Crystal record: Ge2SnSiP4 (I-4)

This crystal was modelled from Be2SnSiP4 (I-4) by replacing Be by Ge.

Structure relaxed by r2SCAN in the program VASP. Relaxed separately: PBEsol (VASP) and the machine-learned potential PET-OMAD-S.

Computing times, on virtual CPUs of a shared AMD EPYC server
Method | k-points | One run
r2SCAN (VASP) | 10×10×10 | not given
r2SCAN (GPAW) | 10×10×10 | 13 min on 8 CPUs
PBEsol (VASP) | 10×10×10 | not given
MS0 (VASP) | 10×10×10 | not given
HSE06 (VASP) | 6×6×6 | not given
PET-OMAD-S | n/a | under 1 s on 1 CPU
One run is the wall time to compute the 8-atom cell from scratch, at fixed geometry with those k-points, plus any analysis of its bands, orbitals and charges, which differs between methods.

The cell's proportions changed by 60% as it relaxed. A machine-learned potential finds that this structure, once disturbed, distorts and gains at least 102 meV per atom. The formation energy's elemental references include orthorhombic P. The density of states is a broadened average over interpolated bands, and can be 20% or more from the value at the Fermi level itself.

The crystal is tetragonal (I-4). Its primitive cell in extended XYZ format, in Å:
8
Lattice="-3.1248 3.1248 4.2928 3.1248 -3.1248 4.2928 3.1248 3.1248 -4.2928" pbc="T T T"
Ge 0 0 0
Ge 3.125 0 2.146
Si 0 3.125 2.146
P 1.316 4.719 1.2
P 1.594 1.809 3.093
P 1.809 -1.594 5.493
P 1.53 1.316 -1.2
Sn 0 0 4.293

At 0 K, PET-OMAD-S finds it unstable against strain. In r2SCAN it is unstable against its elements.

Method | Formation energy (eV/atom) | Volume per atom (Å³) | Density of states at E_F (states/eV per atom)
r2SCAN | 0.168 | 20.96 | 0.34
PBEsol | 0.111 | 19.86 | 0.35
PET-OMAD-S | 0.111 | 20.47 | n/a

It has no band gap in r2SCAN.